Ru4Al7In5 (Cm)

Ru4Al7In5 was derived from RuIn3 (P-4n2) by replacing 58.3% of the In by Al in an ordered pattern.

Method
The geometry is from r2SCAN (our DFT code, 500 eV cutoff) under symmetry constraints. Values from PBEsol (our DFT code) and the machine-learned potential PET-OMAD-S follow a separate relaxation.

Computing times, on virtual CPUs of a shared AMD EPYC server
Method | k-points | One run
r2SCAN (our DFT code) | 4×4×4 | 75 s on 1 CPU
PBEsol (our DFT code) | 4×4×4 | 42 s on 1 CPU
r2SCAN+D3(BJ)-ATM (our DFT code) | 4×4×4 | 76 s on 1 CPU
TASK (GPAW) | 4×4×4 | not given
HSE06 (VASP) | 2×2×2 | not given
PET-OMAD-S | n/a | under 1 s on 1 CPU
PBEsol+DMFT (w2dynamics) | 6×6×6 | not given
One run is the wall time to compute the 16-atom cell from scratch, at fixed geometry with those k-points, plus any analysis of its bands, orbitals and charges, which differs between methods. DMFT's k-points and times are for primitive cells, which can have fewer atoms, and one run covers its bands and all the iterations of its loop.

Properties
Formation energy (eV/atom): r2SCAN gives −0.362, PBEsol gives −0.292, PET-OMAD-S gives −0.287
Volume per atom (Å³): r2SCAN gives 19.11, PBEsol gives 18.87, PET-OMAD-S gives 18.90
Bulk modulus (GPa): PBEsol gives 107, PET-OMAD-S gives 103
Shear modulus (GPa): PBEsol gives 63, PET-OMAD-S gives 59

It has no band gap in r2SCAN. The hybrid B1WC in the program VASP has no result, as it ends with partly filled bands, in which exact exchange at long range can trap a run. Dynamical mean-field theory (PBEsol+DMFT in w2dynamics; U = 4.7 eV and J = 0.62 eV on Ru d) describes the paramagnet at 600 K. Such results depend on U and J. The paramagnet is a Fermi liquid. It has a mass enhancement of 1.1 and no large unscreened d moment.

Stability
At 0 K, r2SCAN finds no imaginary vibration at the zone centre. Its r2SCAN energy of mixing from RuIn3 and RuAl3 in the P42/mnm structure is +44 meV/atom.

Structure
The crystal is monoclinic (Cm). Its primitive cell in fractional coordinates:
a, b, c = 6.901, 6.901, 6.422 Å; α, β, γ = 88.92°, 91.08°, 90.49°
Ru 0.1478 0.3522 0.2633
Ru 0.3487 0.837 0.7456
Ru 0.8439 0.6561 0.2508
Ru 0.663 0.1513 0.7456
In 0.984 0.007 0.2477
In 0.0059 0.9986 0.7405
In 0.5014 0.4941 0.7405
In 0.493 0.516 0.2477
In 0.3607 0.1393 0.0125
Al 0.1465 0.6494 0.4903
Al 0.6483 0.8517 0.5095
Al 0.8506 0.3535 0.4903
Al 0.3533 0.1467 0.5145
Al 0.8492 0.3558 0.0134
Al 0.6593 0.8407 0.9744
Al 0.1442 0.6508 0.0134